Relaxed structures: RuAl

Hydrostatic pressure was applied to RuAl. The atoms and the lattice relaxed at each pressure.

RuAl (Pm-3m), at 2 GPa, relaxed in r2SCAN (VASP):
{"group": "Pm-3m", "cell": {"a": 2.974}, "sites": [["Al", "1a", 0, 0, 0], ["Ru", "1b", 0.5, 0.5, 0.5]]}

RuAl (Pm-3m), at 2 GPa, relaxed in SCAN (VASP):
{"group": "Pm-3m", "cell": {"a": 2.956}, "sites": [["Al", "1a", 0, 0, 0], ["Ru", "1b", 0.5, 0.5, 0.5]]}

RuAl (Pm-3m), at 2 GPa, relaxed in LDA (SIESTA):
{"group": "Pm-3m", "cell": {"a": 2.947}, "sites": [["Al", "1a", 0, 0, 0], ["Ru", "1b", 0.5, 0.5, 0.5]]}

RuAl (Pm-3m), at 4 GPa, relaxed in r2SCAN (VASP):
{"group": "Pm-3m", "cell": {"a": 2.966}, "sites": [["Al", "1a", 0, 0, 0], ["Ru", "1b", 0.5, 0.5, 0.5]]}

RuAl (Pm-3m), at 4 GPa, relaxed in SCAN (VASP):
{"group": "Pm-3m", "cell": {"a": 2.948}, "sites": [["Al", "1a", 0, 0, 0], ["Ru", "1b", 0.5, 0.5, 0.5]]}

RuAl (Pm-3m), at 4 GPa, relaxed in LDA (SIESTA):
{"group": "Pm-3m", "cell": {"a": 2.939}, "sites": [["Al", "1a", 0, 0, 0], ["Ru", "1b", 0.5, 0.5, 0.5]]}

RuAl (Pm-3m), at 6 GPa, relaxed in r2SCAN (VASP):
{"group": "Pm-3m", "cell": {"a": 2.958}, "sites": [["Al", "1a", 0, 0, 0], ["Ru", "1b", 0.5, 0.5, 0.5]]}

RuAl (Pm-3m), at 6 GPa, relaxed in SCAN (VASP):
{"group": "Pm-3m", "cell": {"a": 2.94}, "sites": [["Al", "1a", 0, 0, 0], ["Ru", "1b", 0.5, 0.5, 0.5]]}

RuAl (Pm-3m), at 6 GPa, relaxed in LDA (SIESTA):
{"group": "Pm-3m", "cell": {"a": 2.932}, "sites": [["Al", "1a", 0, 0, 0], ["Ru", "1b", 0.5, 0.5, 0.5]]}
